Tetragonal CaMg2CdTe4 from first principles

This crystal was modelled from CaMg2MnSe4 (I4/mmm) by replacing Mn by Cd, then replacing Se by Te.

Structure relaxed by PBEsol in the program VASP. Relaxed separately: the hybrid HSE06 (VASP) and the machine-learned potential PET-MAD-S 1.6.

Computing times, on virtual CPUs of a shared Intel Xeon server
Method | k-points | One run
PBEsol (VASP) | 6×6×6 | not given
r2SCAN (GPAW) | 6×6×6 | 6.2 min on 8 CPUs
rMS-RPBEl (VASP) | 6×6×6 | not given
r2SCANh (VASP) | 3×3×3 | not given
HSE06 (VASP) | 3×3×3 | not given
PET-MAD-S 1.6 | n/a | under 1 s on 1 CPU
One run is the wall time to compute the 8-atom cell from scratch, at fixed geometry with those k-points, plus any analysis of its bands, orbitals and charges, which differs between methods. Semilocal runs correct the energies, forces and stresses of r2SCANh (VASP) and HSE06 (VASP) for a coarse k-mesh, and a single run's time leaves them out.

Spin-orbit coupling is left out of the properties listed below, though the crystal holds Te. The HSE06 k-mesh is coarse, which can put its gap about 0.05 eV off.

The crystal is tetragonal (I4/mmm). Its primitive cell in JSON:
{"lattice_angstrom": [[-3.0378, 3.0378, 6.0107], [3.0378, -3.0378, 6.0107], [3.0378, 3.0378, -6.0107]], "species": ["Mg", "Mg", "Ca", "Cd", "Te", "Te", "Te", "Te"], "fractional": [[0.75, 0.25, 0.5], [0.25, 0.75, 0.5], [0.0, 0.0, 0.0], [0.5, 0.5, 0.0], [0.5, 0.0, 0.5], [0.0, 0.5, 0.5], [0.2585, 0.2585, 0.0], [0.7415, 0.7415, 0.0]]}

At 0 K, PBEsol finds no imaginary vibration at the zone centre, though local-orbital LDA in the program SIESTA finds a vibration that is very soft or unstable.

Property | Method and value
Band gap (eV) | PBEsol gives 0.17, HSE06 gives 0.75
Formation energy (eV/atom) | PBEsol gives −0.849, HSE06 gives −0.996, PET-MAD-S 1.6 gives −1.053
Volume per atom (Å³) | PBEsol gives 27.73, HSE06 gives 28.39, PET-MAD-S 1.6 gives 28.59
Bulk modulus (GPa) | PBEsol gives 48, PET-MAD-S 1.6 gives 45
Harmonic-mean electron mass (m_e) | HSE06 gives 0.209